Relaxed structures: C28H30O2S2

Hydrostatic pressure was applied to C28H30O2S2. The atoms and the lattice relaxed at each pressure.

C28H30O2S2 (P-1), relaxed in HSE06+D3 (VASP):
{"group": "P-1", "cell": {"a": 4.999, "b": 7.998, "c": 15.2, "alpha": 85.46, "beta": 87.93, "gamma": 76.37}, "sites": [["C", "2i", 0.0193, 0.2671, 0.9736], ["C", "2i", 0.0529, 0.1731, 0.0614], ["C", "2i", 0.1399, 0.1718, 0.4586], ["C", "2i", 0.1436, 0.7439, 0.2906], ["C", "2i", 0.1473, 0.4548, 0.3723], ["C", "2i", 0.168, 0.0091, 0.1918], ["C", "2i", 0.1739, 0.7595, 0.8873], ["C", "2i", 0.2485, 0.0408, 0.1063], ["C", "2i", 0.253, 0.6042, 0.0214], ["C", "2i", 0.3131, 0.2962, 0.4242], ["C", "2i", 0.3132, 0.8729, 0.2576], ["C", "2i", 0.3135, 0.5857, 0.3415], ["C", "2i", 0.3678, 0.6215, 0.9364], ["C", "2i", 0.3804, 0.4837, 0.0862], ["H", "2i", 0.0281, 0.7658, 0.4985], ["H", "2i", 0.0281, 0.4831, 0.587], ["H", "2i", 0.0281, 0.1929, 0.6676], ["H", "2i", 0.0461, 0.125, 0.4045], ["H", "2i", 0.0496, 0.7052, 0.2341], ["H", "2i", 0.0572, 0.4146, 0.3151], ["H", "2i", 0.2611, 0.0595, 0.4964], ["H", "2i", 0.2851, 0.4724, 0.1508], ["H", "2i", 0.3779, 0.9307, 0.3139], ["H", "2i", 0.4055, 0.6248, 0.3986], ["H", "2i", 0.4104, 0.3372, 0.4796], ["H", "2i", 0.4399, 0.9682, 0.0792], ["H", "2i", 0.4828, 0.2302, 0.3826], ["H", "2i", 0.488, 0.5248, 0.3], ["H", "2i", 0.4983, 0.1945, 0.775], ["O", "2i", 0.1752, 0.2496, 0.9099], ["S", "2i", 0.1486, 0.8569, 0.7844]]}

C28H30O2S2 (P-1), relaxed in r2SCAN+D3(BJ) (our DFT code):
{"group": "P-1", "cell": {"a": 4.998, "b": 7.745, "c": 15.243, "alpha": 87.61, "beta": 88.01, "gamma": 77.27}, "sites": [["C", "2i", 0.022, 0.2658, 0.9726], ["C", "2i", 0.0525, 0.1723, 0.0592], ["C", "2i", 0.1371, 0.7464, 0.2891], ["C", "2i", 0.1372, 0.1674, 0.4567], ["C", "2i", 0.1403, 0.4562, 0.373], ["C", "2i", 0.1657, 0.0099, 0.1883], ["C", "2i", 0.1786, 0.7603, 0.8898], ["C", "2i", 0.2482, 0.0416, 0.1035], ["C", "2i", 0.2517, 0.6053, 0.0219], ["C", "2i", 0.3072, 0.5889, 0.3396], ["C", "2i", 0.3094, 0.2959, 0.422], ["C", "2i", 0.31, 0.8754, 0.2533], ["C", "2i", 0.3706, 0.6225, 0.9376], ["C", "2i", 0.3763, 0.4838, 0.0853], ["H", "2i", 0.0247, 0.7686, 0.4979], ["H", "2i", 0.0287, 0.4779, 0.5841], ["H", "2i", 0.0299, 0.184, 0.6682], ["H", "2i", 0.0367, 0.1192, 0.4031], ["H", "2i", 0.0385, 0.7006, 0.2344], ["H", "2i", 0.0431, 0.4113, 0.3174], ["H", "2i", 0.2599, 0.0523, 0.4912], ["H", "2i", 0.2781, 0.4726, 0.1492], ["H", "2i", 0.3803, 0.9395, 0.3082], ["H", "2i", 0.4036, 0.6355, 0.3949], ["H", "2i", 0.4109, 0.3409, 0.4765], ["H", "2i", 0.4419, 0.9692, 0.0767], ["H", "2i", 0.4745, 0.2281, 0.3784], ["H", "2i", 0.4774, 0.5224, 0.2972], ["H", "2i", 0.4944, 0.8024, 0.2196], ["O", "2i", 0.1804, 0.2482, 0.9096], ["S", "2i", 0.1575, 0.8573, 0.7875]]}

C28H30O2S2 (P-1), at 2 GPa, relaxed in rVV10 (our DFT code):
{"group": "P-1", "cell": {"a": 4.69, "b": 7.627, "c": 14.574, "alpha": 89.81, "beta": 89.4, "gamma": 80.58}, "sites": [["C", "2i", 0.0296, 0.2621, 0.9693], ["C", "2i", 0.0608, 0.172, 0.0594], ["C", "2i", 0.1445, 0.1626, 0.4597], ["C", "2i", 0.1475, 0.7503, 0.2942], ["C", "2i", 0.1501, 0.4543, 0.3748], ["C", "2i", 0.1741, 0.7566, 0.886], ["C", "2i", 0.1847, 0.0188, 0.1945], ["C", "2i", 0.248, 0.6081, 0.024], ["C", "2i", 0.2636, 0.0444, 0.1047], ["C", "2i", 0.3294, 0.2933, 0.421], ["C", "2i", 0.3296, 0.592, 0.3413], ["C", "2i", 0.3342, 0.8864, 0.2612], ["C", "2i", 0.3686, 0.62, 0.9349], ["C", "2i", 0.3744, 0.4894, 0.0902], ["H", "2i", 0.0188, 0.7719, 0.4916], ["H", "2i", 0.019, 0.4829, 0.5771], ["H", "2i", 0.0231, 0.1857, 0.6585], ["H", "2i", 0.027, 0.1068, 0.4051], ["H", "2i", 0.0335, 0.4097, 0.3164], ["H", "2i", 0.0344, 0.7047, 0.2354], ["H", "2i", 0.274, 0.4824, 0.1576], ["H", "2i", 0.2749, 0.0509, 0.4955], ["H", "2i", 0.4121, 0.9523, 0.321], ["H", "2i", 0.4467, 0.6389, 0.3991], ["H", "2i", 0.4565, 0.3398, 0.4763], ["H", "2i", 0.4602, 0.969, 0.0756], ["H", "2i", 0.4731, 0.1831, 0.7746], ["H", "2i", 0.4895, 0.2257, 0.3716], ["H", "2i", 0.4996, 0.5292, 0.2932], ["O", "2i", 0.195, 0.2426, 0.9027], ["S", "2i", 0.1472, 0.8465, 0.7782]]}
